Computed properties of Ga7N5P2 (R3m)

Ga7N5P2 was built from B7N5P2 (R3m; itself made from BN by substitution) by replacing B by Ga.

How was it computed?
Structure relaxed by r2SCAN in the program VASP. Relaxed separately: PBEsol (VASP) and the machine-learned potential PET-OMat-S.

Computing times, on virtual CPUs of a shared AMD EPYC server
Method | k-points | One run
r2SCAN (VASP) | 11×11×11 | 6.6 min on 16 CPUs
PBEsol (VASP) | 11×11×11 | 7.9 min on 16 CPUs
PET-OMat-S | n/a | under 1 s on 1 CPU
One run is the wall time to compute the 14-atom cell from scratch, at fixed geometry with those k-points, plus any analysis of its bands, orbitals and charges, which differs between methods.

The formation energy's elemental references include orthorhombic P. The density of states is a broadened average over interpolated bands, and can be 20% or more from the value at the Fermi level itself.

Where are the atoms?
The crystal is trigonal (R3m). Its primitive cell in POSCAR format:
Ga7N5P2
1.0
0.2834 -2.8994 -1.6819
-0.2834 2.8994 -1.6819
19.3632 2.8685 1.6819
Ga N P
7 5 2
Direct
0.0004 0.0002 0.0007
0.5803 0.2901 0.8704
0.1604 0.5802 0.7406
0.7107 0.8553 0.566
0.2905 0.1453 0.4358
0.8407 0.4204 0.2611
0.4204 0.7102 0.1306
0.6468 0.3234 0.9703
0.2268 0.6134 0.8402
0.3571 0.1786 0.5357
0.4873 0.7436 0.2309
0.0671 0.0336 0.1007
0.7906 0.8953 0.6858
0.9208 0.4604 0.3812

What is known of its stability?
At 0 K, PET-OMat-S finds no imaginary vibration in a supercell of 56 atoms.

What does the calculation predict?
Formation energy (eV/atom): r2SCAN gives −0.395, PBEsol gives −0.345, PET-OMat-S gives −0.286
Volume per atom (Å³): r2SCAN gives 13.68, PBEsol gives 13.59, PET-OMat-S gives 14.04
Bulk modulus (GPa): PET-OMat-S gives 121
Density of states within 0.4 eV of E_F (states/eV per atom): r2SCAN gives 0.05, PBEsol gives 0.08

It has no band gap in r2SCAN. The tight-binding model GFN1-xTB disagrees on the volume per atom, giving 15.87 Å³.